Relaxed structures: BaCaTi2O6

The Ca and Ba atoms of BaCaTi2O6 were arranged in different patterns on the sites that they share. All patterns used one cell of 20 atoms with 4 of these sites, and the atoms and the lattice relaxed.

BaCaTi2O6 (P4/mmm), P4/mmm order with 67% unlike pairs, relaxed in PBEsol:
{"group": "P4/mmm", "cell": {"a": 5.532, "c": 3.898}, "sites": [["Ba", "1a", 0, 0, 0], ["Ca", "1c", 0.5, 0.5, 0], ["O", "2f", 0, 0.5, 0], ["O", "4k", 0.2558, 0.2558, 0.5], ["Ti", "2e", 0, 0.5, 0.5]]}

BaCaTi2O6 (P4/mmm), P4/mmm order with 33% unlike pairs, relaxed in PBEsol:
{"group": "P4/mmm", "cell": {"a": 3.909, "c": 7.801}, "sites": [["Ba", "1b", 0, 0, 0.5], ["Ca", "1a", 0, 0, 0], ["O", "1c", 0.5, 0.5, 0], ["O", "1d", 0.5, 0.5, 0.5], ["O", "4i", 0, 0.5, 0.237], ["Ti", "2h", 0.5, 0.5, 0.2425]]}
